Orthorhombic LiBiZr2O6 from first principles

The starting structure is that of PbTiO3 (P4mm), with Ti replaced by Zr and Pb replaced by equal parts of Li and Bi in one ordered arrangement.

VASP relaxed the cell in PBEsol, with PBE PAW potentials (Li_sv, O, Zr_sv, Bi_d), a 520 eV cutoff, Gaussian smearing of 0.02 eV. That geometry also served for the hybrid HSE06@PBE (GPAW). A copy was also relaxed with the machine-learned potential MACE-MPA-0+D3(BJ).

Computing times, on virtual CPUs of a shared server
Method | k-points | One run
PBEsol (VASP) | 6×3×6 | not given
r2SCAN (VASP) | 6×3×6 | not given
HSE06@PBE (GPAW) | 3×2×3 | 2.2 min on 2 CPUs
MACE-MPA-0+D3(BJ) | n/a | under 1 s on 1 CPU
One run is the wall time to compute the 10-atom cell from scratch, at fixed geometry with those k-points, plus any analysis of its bands, orbitals and charges, which differs between methods.

A machine-learned potential finds that this structure, once disturbed, distorts and gains at least 55 meV per atom. The HSE06@PBE k-mesh misses a band edge, which was reached by a step of 0.58 eV along the PBEsol bands. Spin-orbit coupling is left out of the properties listed below, though the crystal holds Bi.

data_LiBiZr2O6
_symmetry_space_group_name_H-M 'Pmm2'
_symmetry_Int_Tables_number 25
_cell_length_a 4.024
_cell_length_b 8.181
_cell_length_c 4.256
_cell_angle_alpha 90
_cell_angle_beta 90
_cell_angle_gamma 90
loop_
_atom_site_label
_atom_site_fract_x
_atom_site_fract_y
_atom_site_fract_z
Li1 0 0.5 0.6781
O1 0.5 0 0.5448
O2 0 0.2354 0.5501
O3 0.5 0.2156 0.9978
O4 0.5 0.5 0.5298
Zr1 0.5 0.2538 0.4523
Bi1 0 0 0.8664

Property | Method and value
Band gap (eV) | PBEsol gives 2.63, HSE06@PBE gives 4.12
Formation energy (eV/atom) | PBEsol gives −2.648, MACE-MPA-0+D3(BJ) gives −2.705
Volume per atom (Å³) | PBEsol gives 14.01, MACE-MPA-0+D3(BJ) gives 14.52
Harmonic-mean electron mass (m_e) | PBEsol gives 1.141

In PBEsol the gap is indirect; the valence edge is mainly O p; the conduction edge is mainly Bi p and O p.

At 0 K, MACE-MPA-0+D3(BJ) finds it unstable, with imaginary vibration at the zone centre (down to 107i cm⁻¹).